Relaxed structures: AgAlSnSe4

In AgAlSnSe4, one Al atom in 4 was replaced by Si or Hg. All runs used one cell of 28 atoms, in which the atoms and the lattice relaxed.

AgAlSnSe4 (Imma), relaxed in N12 (VASP):
{"group": "Imma", "cell": {"a": 7.636, "b": 7.906, "c": 10.917}, "sites": [["Ag", "4e", 0, 0.25, 0.6406], ["Al", "4c", 0.25, 0.25, 0.25], ["Se", "8h", 0, 0.033, 0.2455], ["Se", "8i", 0.2414, 0.25, 0.0156], ["Sn", "4a", 0, 0, 0]]}

AgAlSnSe4 (Imma), relaxed in HSE06 (our DFT code):
{"group": "Imma", "cell": {"a": 7.692, "b": 7.937, "c": 11.026}, "sites": [["Ag", "4e", 0, 0.25, 0.6409], ["Al", "4c", 0.25, 0.25, 0.25], ["Se", "8h", 0, 0.0326, 0.243], ["Se", "8i", 0.2398, 0.25, 0.0144], ["Sn", "4a", 0, 0, 0]]}

Si substituting for Al in AgAlSnSe4 (Imma), 1 in 4, relaxed in r2SCAN (our DFT code):
{"group": "P2/m", "cell": {"a": 7.659, "b": 7.954, "c": 11.076, "beta": 90.11}, "sites": [["Ag", "2m", 0.2489, 0, 0.8914], ["Ag", "2n", 0.2546, 0.5, 0.6093], ["Al", "1c", 0, 0, 0.5], ["Al", "1e", 0.5, 0.5, 0], ["Al", "1g", 0.5, 0, 0.5], ["Se", "2m", 0.0039, 0, 0.2667], ["Se", "2m", 0.493, 0, 0.2636], ["Se", "2n", 0.0018, 0.5, 0.7721], ["Se", "2n", 0.4909, 0.5, 0.2323], ["Se", "4o", 0.2441, 0.2848, 0.003], ["Se", "4o", 0.2496, 0.2186, 0.495], ["Si", "1b", 0, 0.5, 0], ["Sn", "4o", 0.2476, 0.2493, 0.2508]]}

Si substituting for Al in AgAlSnSe4 (Imma), 1 in 4, relaxed in PBEsol (our DFT code):
{"group": "P2/m", "cell": {"a": 7.616, "b": 7.882, "c": 10.997, "beta": 90.08}, "sites": [["Ag", "2m", 0.2485, 0, 0.8899], ["Ag", "2n", 0.2545, 0.5, 0.6108], ["Al", "1c", 0, 0, 0.5], ["Al", "1e", 0.5, 0.5, 0], ["Al", "1g", 0.5, 0, 0.5], ["Se", "2m", 0.002, 0, 0.2668], ["Se", "2m", 0.4949, 0, 0.2636], ["Se", "2n", 0.0041, 0.5, 0.772], ["Se", "2n", 0.493, 0.5, 0.2325], ["Se", "4o", 0.244, 0.2838, 0.0017], ["Se", "4o", 0.2495, 0.2199, 0.4963], ["Si", "1b", 0, 0.5, 0], ["Sn", "4o", 0.2474, 0.2496, 0.2506]]}

Si substituting for Al in AgAlSnSe4 (Imma), 1 in 4, relaxed in N12 (VASP):
{"group": "P2/m", "cell": {"a": 7.583, "b": 7.88, "c": 11.023, "beta": 90.13}, "sites": [["Ag", "2m", 0.2444, 0, 0.6118], ["Ag", "2n", 0.2564, 0.5, 0.8895], ["Al", "1a", 0, 0, 0], ["Al", "1f", 0, 0.5, 0.5], ["Al", "1h", 0.5, 0.5, 0.5], ["Se", "2m", 0.0075, 0, 0.2291], ["Se", "2m", 0.4975, 0, 0.7774], ["Se", "2n", 0.0039, 0.5, 0.2666], ["Se", "2n", 0.4961, 0.5, 0.2703], ["Se", "4o", 0.2505, 0.2818, 0.4962], ["Se", "4o", 0.2578, 0.2136, 0.0031], ["Si", "1d", 0.5, 0, 0], ["Sn", "4o", 0.2511, 0.2511, 0.2515]]}

Si substituting for Al in AgAlSnSe4 (Imma), 1 in 4, relaxed in HSE06 (our DFT code):
{"group": "P2/m", "cell": {"a": 7.653, "b": 7.952, "c": 11.056, "beta": 90.08}, "sites": [["Ag", "2m", 0.2476, 0, 0.8904], ["Ag", "2n", 0.255, 0.5, 0.6111], ["Al", "1c", 0, 0, 0.5], ["Al", "1e", 0.5, 0.5, 0], ["Al", "1g", 0.5, 0, 0.5], ["Se", "2m", 0.0059, 0, 0.2673], ["Se", "2m", 0.4914, 0, 0.2639], ["Se", "2n", 0.0004, 0.5, 0.2258], ["Se", "2n", 0.4885, 0.5, 0.2315], ["Se", "4o", 0.2423, 0.2868, 0.0032], ["Se", "4o", 0.2496, 0.2177, 0.4949], ["Si", "1b", 0, 0.5, 0], ["Sn", "4o", 0.2477, 0.2489, 0.2511]]}

Hg substituting for Al in AgAlSnSe4 (Imma), 1 in 4, relaxed in r2SCAN (our DFT code):
{"group": "P2/m", "cell": {"a": 7.743, "b": 7.946, "c": 11.205, "beta": 91.17}, "sites": [["Ag", "2m", 0.2473, 0, 0.6042], ["Ag", "2n", 0.2602, 0.5, 0.8838], ["Al", "1a", 0, 0, 0], ["Al", "1f", 0, 0.5, 0.5], ["Al", "1h", 0.5, 0.5, 0.5], ["Hg", "1d", 0.5, 0, 0], ["Se", "2m", 0.0014, 0, 0.7647], ["Se", "2m", 0.4784, 0, 0.2558], ["Se", "2n", 0.003, 0.5, 0.268], ["Se", "2n", 0.4848, 0.5, 0.2664], ["Se", "4o", 0.2315, 0.2293, 0.0117], ["Se", "4o", 0.2481, 0.2838, 0.4947], ["Sn", "4o", 0.242, 0.2478, 0.2539]]}

Hg substituting for Al in AgAlSnSe4 (Imma), 1 in 4, relaxed in PBEsol (our DFT code):
{"group": "P2/m", "cell": {"a": 7.695, "b": 7.891, "c": 11.102, "beta": 90.96}, "sites": [["Ag", "2m", 0.2496, 0, 0.6061], ["Ag", "2n", 0.2581, 0.5, 0.8828], ["Al", "1a", 0, 0, 0], ["Al", "1f", 0, 0.5, 0.5], ["Al", "1h", 0.5, 0.5, 0.5], ["Hg", "1d", 0.5, 0, 0], ["Se", "2m", 0.0026, 0, 0.7642], ["Se", "2m", 0.4819, 0, 0.2525], ["Se", "2n", 0.0016, 0.5, 0.2681], ["Se", "2n", 0.4874, 0.5, 0.2657], ["Se", "4o", 0.2315, 0.2301, 0.0091], ["Se", "4o", 0.2488, 0.2825, 0.4962], ["Sn", "4o", 0.2424, 0.2482, 0.253]]}

Hg substituting for Al in AgAlSnSe4 (Imma), 1 in 4, relaxed in N12 (VASP):
{"group": "P2/m", "cell": {"a": 7.699, "b": 7.905, "c": 11.101, "beta": 91.33}, "sites": [["Ag", "2m", 0.2489, 0, 0.6059], ["Ag", "2n", 0.2613, 0.5, 0.8826], ["Al", "1a", 0, 0, 0], ["Al", "1f", 0, 0.5, 0.5], ["Al", "1h", 0.5, 0.5, 0.5], ["Hg", "1d", 0.5, 0, 0], ["Se", "2m", 0.0022, 0, 0.7664], ["Se", "2m", 0.4764, 0, 0.2542], ["Se", "2n", 0.0019, 0.5, 0.2702], ["Se", "2n", 0.4832, 0.5, 0.268], ["Se", "4o", 0.2289, 0.2292, 0.0111], ["Se", "4o", 0.2484, 0.285, 0.4961], ["Sn", "4o", 0.2401, 0.2483, 0.2541]]}

Hg substituting for Al in AgAlSnSe4 (Imma), 1 in 4, relaxed in HSE06 (our DFT code):
{"group": "P2/m", "cell": {"a": 7.722, "b": 7.899, "c": 11.284, "beta": 91.18}, "sites": [["Ag", "2m", 0.2469, 0, 0.605], ["Ag", "2n", 0.2602, 0.5, 0.8847], ["Al", "1a", 0, 0, 0], ["Al", "1f", 0, 0.5, 0.5], ["Al", "1h", 0.5, 0.5, 0.5], ["Hg", "1d", 0.5, 0, 0], ["Se", "2m", 0.001, 0, 0.7659], ["Se", "2m", 0.4758, 0, 0.2566], ["Se", "2n", 0.0039, 0.5, 0.2681], ["Se", "2n", 0.4837, 0.5, 0.2676], ["Se", "4o", 0.2329, 0.2279, 0.0142], ["Se", "4o", 0.2477, 0.2843, 0.4933], ["Sn", "4o", 0.2418, 0.2479, 0.2557]]}
